Crystal record: Y3Rh2AuIn3 (P-62m)

This crystal was modelled from Y3Rh2PdIn3 (P-62m) by replacing Pd by Au.

We optimised the atoms and lattice with plane-wave r2SCAN in VASP, keeping the symmetry. For comparison we relaxed it with PBEsol (VASP) and the machine-learned potential PET-OMAD-S.

Computing times, on virtual CPUs of a shared Intel Xeon server
Method | k-points | One run
r2SCAN (VASP) | 5×5×8 | not given
r2SCAN (GPAW) | 5×5×8 | 8.4 min on 8 CPUs
PBEsol (VASP) | 5×5×8 | not given
r2SCAN+rVV10 (VASP) | 5×5×8 | not given
v2-sregTM (VASP) | 5×5×8 | not given
PET-OMAD-S | n/a | under 1 s on 1 CPU
PBEsol+DMFT (w2dynamics) | 8×6×6 | not given
One run is the wall time to compute the 9-atom cell from scratch, at fixed geometry with those k-points, plus any analysis of its bands, orbitals and charges, which differs between methods. DMFT's k-points and times are for primitive cells, which can have fewer atoms, and one run covers its bands and all the iterations of its loop.

The density of states is a broadened average over interpolated bands, and can be 20% or more from the value at the Fermi level itself.

data_Y3Rh2AuIn3
_symmetry_space_group_name_H-M 'P-62m'
_symmetry_Int_Tables_number 189
_cell_length_a 7.656
_cell_length_b 7.656
_cell_length_c 3.856
_cell_angle_alpha 90
_cell_angle_beta 90
_cell_angle_gamma 120
loop_
_atom_site_label
_atom_site_fract_x
_atom_site_fract_y
_atom_site_fract_z
Y1 0 0.4078 0
Rh1 0.3333 0.6667 0.5
Au1 0 0 0
In1 0 0.7308 0.5

Formation energy (eV/atom): r2SCAN gives −0.837, PBEsol gives −0.757, PET-OMAD-S gives −0.759
Volume per atom (Å³): r2SCAN gives 21.75, PBEsol gives 21.10, PET-OMAD-S gives 21.12
Bulk modulus (GPa): PET-OMAD-S gives 96
Density of states at E_F (states/eV per atom): r2SCAN gives 0.60, PBEsol gives 0.63

It has no band gap in r2SCAN. Dynamical mean-field theory (PBEsol+DMFT in w2dynamics; U = 4.5 eV and J = 0.67 eV on Rh d) describes the paramagnet at 600 K. Such results depend on U and J. The paramagnet is a Fermi liquid. It has a mass enhancement of 1.0 and no large unscreened d moment.

At 0 K, PET-OMAD-S finds no imaginary vibration in a supercell of 18 atoms.